Crystal record: BeAg2SiS4 (C2)

BeAg2SiS4 was built from BeAg2SiS4 (I-4) by rearranging the Be and Si atoms into a pattern of space group C2.

We optimised the atoms and lattice with plane-wave HSE06 in VASP, keeping the symmetry. For comparison we relaxed it with r2SCAN (VASP) and the machine-learned potential PET-OMAD-S.

Computing times, on virtual CPUs of a shared Intel Xeon server
Method | k-points | One run
HSE06 (VASP) | 2×2×2 | 7.6 min on 16 CPUs
r2SCAN (VASP) | 4×4×4 | 5.7 min on 8 CPUs
MS1 (VASP) | 4×4×4 | 5.8 min on 6 CPUs
ωB97X (VASP) | 2×2×2 | 6.7 min on 16 CPUs
PET-OMAD-S | n/a | under 1 s on 1 CPU
One run is the wall time to compute the 24-atom cell from scratch, at fixed geometry with those k-points, plus any analysis of its bands, orbitals and charges, which differs between methods. Semilocal runs correct the energies, forces and stresses of HSE06 (VASP) for a coarse k-mesh, and a single run's time leaves them out.

The formation energy's elemental references include the S8 molecule. The HSE06 k-mesh is coarse, which can put its gap about 0.1 eV off.

Band gap (eV): HSE06 gives 2.37, r2SCAN gives 1.61
Formation energy (eV/atom): HSE06 gives −0.549, r2SCAN gives −0.573, PET-OMAD-S gives −0.482
Volume per atom (Å³): HSE06 gives 19.61, r2SCAN gives 19.43, PET-OMAD-S gives 18.77
Bulk modulus (GPa): PET-OMAD-S gives 63

In HSE06 the gap is direct in this ordered cell; the valence edge is mainly S p and Ag d; the conduction edge is mainly S s, Si s and S p. ωB97X typically makes a semiconductor's gap 4.2 eV too wide. The hybrid ωB97X in the program VASP disagrees on the band gap, giving 7.32 eV.

At 0 K, PET-OMAD-S finds no imaginary vibration at the zone centre. In HSE06 another ordering, of space group C2, lies 100 meV/atom lower.

Monoclinic, C2 (No. 5), with a = 7.984 Å, b = 9.540 Å, c = 12.977 Å, β = 107.8°
Be 4c (0.314, 0.173, 0.6610), 2b (0, 0.922, 1/2)
Si 2a (0, 0.174, 0), 4c (0.326, 0.925, 0.1682)
S 4c (0.436, 0.051, 0.3005), 4c (0.105, 0.045, 0.6409), 4c (0.227, 0.042, 0.0141), 4c (0.043, 0.295, 0.1439), 4c (0.304, 0.299, 0.5330), 4c (0.127, 0.791, 0.1835)
Ag 4c (0.202, 0.128, 0.3833), 2a (0, 0.689, 0), 4c (0.350, 0.417, 0.1920), 2b (0, 0.381, 1/2)